Relaxed structures: Li6MgCl8

In Li6MgCl8, every Cl atom was replaced by F, Br or I. Each began in the structure of Li6MgCl8, and the atoms and the lattice relaxed within its symmetry.

Li6MgF8 (Fm-3m), relaxed in PBEsol (Quantum ESPRESSO):
{"group": "Fm-3m", "cell": {"a": 8.162}, "sites": [["F", "8c", 0.25, 0.25, 0.25], ["F", "24e", 0, 0, 0.2379], ["Li", "24d", 0, 0.25, 0.25], ["Mg", "4a", 0, 0, 0]]}

Li6MgBr8 (Fm-3m), relaxed in PBEsol (Quantum ESPRESSO):
{"group": "Fm-3m", "cell": {"a": 10.841}, "sites": [["Br", "8c", 0.25, 0.25, 0.25], ["Br", "24e", 0, 0, 0.2451], ["Li", "24d", 0, 0.25, 0.25], ["Mg", "4a", 0, 0, 0]]}

Li6MgBr8 (Fm-3m), held on the lattice of Li6MgCl8, relaxed in PBEsol (Quantum ESPRESSO):
{"group": "Fm-3m", "cell": {"a": 10.171}, "sites": [["Br", "8c", 0.25, 0.25, 0.25], ["Br", "24e", 0, 0, 0.2539], ["Li", "24d", 0, 0.25, 0.25], ["Mg", "4a", 0, 0, 0]]}
